Relaxed structures: Na2UO4

Shear strain was applied to Na2UO4 between [100] and [010]. The strain is the decrease of the right angle between them, in hundredths of a radian. Indices refer to the conventional cell of the ordered crystal (Pbam). Only the atoms relaxed in the strained cells.

Na2UO4 (Pbam), relaxed in r2SCAN:
{"group": "Pbam", "cell": {"a": 5.686, "b": 9.691, "c": 3.511}, "sites": [["Na", "4h", 0.0587, 0.684, 0.5], ["O", "4g", 0.1449, 0.1787, 0], ["O", "4h", 0.2115, 0.9462, 0.5], ["U", "2a", 0, 0, 0]]}

Na2UO4 (Pbam), relaxed in r2SCAN+D3(BJ)-ATM:
{"group": "Pbam", "cell": {"a": 5.659, "b": 9.613, "c": 3.507}, "sites": [["Na", "4h", 0.0595, 0.6836, 0.5], ["O", "4g", 0.1451, 0.1806, 0], ["O", "4h", 0.2127, 0.9468, 0.5], ["U", "2a", 0, 0, 0]]}

Na2UO4 (Pbam), +1.5% shear strain between [100] and [010], relaxed in r2SCAN:
{"group": "P2/m", "cell": {"a": 5.686, "b": 3.511, "c": 9.691, "beta": 90.86}, "sites": [["Na", "2n", 0.0577, 0.5, 0.3165], ["Na", "2n", 0.4403, 0.5, 0.8155], ["O", "2m", 0.1447, 0, 0.8221], ["O", "2m", 0.3547, 0, 0.3205], ["O", "2n", 0.2114, 0.5, 0.0549], ["O", "2n", 0.2886, 0.5, 0.5528], ["U", "1a", 0, 0, 0], ["U", "1g", 0.5, 0, 0.5]]}

Na2UO4 (Pbam), +1.5% shear strain between [100] and [010], relaxed in PBEsol:
{"group": "P2/m", "cell": {"a": 5.687, "b": 3.494, "c": 9.757, "beta": 90.86}, "sites": [["Na", "2n", 0.0562, 0.5, 0.3158], ["Na", "2n", 0.4421, 0.5, 0.8149], ["O", "2m", 0.146, 0, 0.8229], ["O", "2m", 0.3537, 0, 0.3211], ["O", "2n", 0.2089, 0.5, 0.0546], ["O", "2n", 0.2909, 0.5, 0.5524], ["U", "1a", 0, 0, 0], ["U", "1g", 0.5, 0, 0.5]]}

Na2UO4 (Pbam), +3% shear strain between [100] and [010], relaxed in r2SCAN:
{"group": "P2/m", "cell": {"a": 5.687, "b": 3.511, "c": 9.692, "beta": 91.72}, "sites": [["Na", "2n", 0.0566, 0.5, 0.3168], ["Na", "2n", 0.4393, 0.5, 0.8148], ["O", "2m", 0.1448, 0, 0.8231], ["O", "2m", 0.3542, 0, 0.3197], ["O", "2n", 0.2112, 0.5, 0.056], ["O", "2n", 0.2886, 0.5, 0.552], ["U", "1a", 0, 0, 0], ["U", "1g", 0.5, 0, 0.5]]}

Na2UO4 (Pbam), +3% shear strain between [100] and [010], relaxed in PBEsol:
{"group": "P2/m", "cell": {"a": 5.687, "b": 3.494, "c": 9.758, "beta": 91.72}, "sites": [["Na", "2n", 0.0553, 0.5, 0.3161], ["Na", "2n", 0.4413, 0.5, 0.8143], ["O", "2m", 0.1461, 0, 0.8239], ["O", "2m", 0.3532, 0, 0.3203], ["O", "2n", 0.2087, 0.5, 0.0558], ["O", "2n", 0.291, 0.5, 0.5514], ["U", "1a", 0, 0, 0], ["U", "1g", 0.5, 0, 0.5]]}

Na2UO4 (Pbam), +4.5% shear strain between [100] and [010], relaxed in r2SCAN:
{"group": "P2/m", "cell": {"a": 5.687, "b": 3.511, "c": 9.694, "beta": 92.58}, "sites": [["Na", "2n", 0.0555, 0.5, 0.317], ["Na", "2n", 0.4385, 0.5, 0.814], ["O", "2m", 0.1451, 0, 0.8241], ["O", "2m", 0.3533, 0, 0.319], ["O", "2n", 0.211, 0.5, 0.0573], ["O", "2n", 0.2888, 0.5, 0.5512], ["U", "1a", 0, 0, 0], ["U", "1g", 0.5, 0, 0.5]]}

Na2UO4 (Pbam), +4.5% shear strain between [100] and [010], relaxed in PBEsol:
{"group": "P2/m", "cell": {"a": 5.688, "b": 3.494, "c": 9.759, "beta": 92.58}, "sites": [["Na", "2n", 0.0544, 0.5, 0.3162], ["Na", "2n", 0.4406, 0.5, 0.8135], ["O", "2m", 0.1464, 0, 0.8249], ["O", "2m", 0.3525, 0, 0.3195], ["O", "2n", 0.2085, 0.5, 0.0571], ["O", "2n", 0.291, 0.5, 0.5506], ["U", "1a", 0, 0, 0], ["U", "1g", 0.5, 0, 0.5]]}

Na2UO4 (Pbam), +4.5% shear strain between [100] and [010], relaxed in r2SCAN+D3(BJ)-ATM:
{"group": "P2/m", "cell": {"a": 5.66, "b": 3.507, "c": 9.616, "beta": 92.58}, "sites": [["Na", "2n", 0.056, 0.5, 0.3174], ["Na", "2n", 0.4374, 0.5, 0.8146], ["O", "2m", 0.145, 0, 0.8222], ["O", "2m", 0.3533, 0, 0.3171], ["O", "2n", 0.2124, 0.5, 0.0563], ["O", "2n", 0.2876, 0.5, 0.5507], ["U", "1a", 0, 0, 0], ["U", "1g", 0.5, 0, 0.5]]}
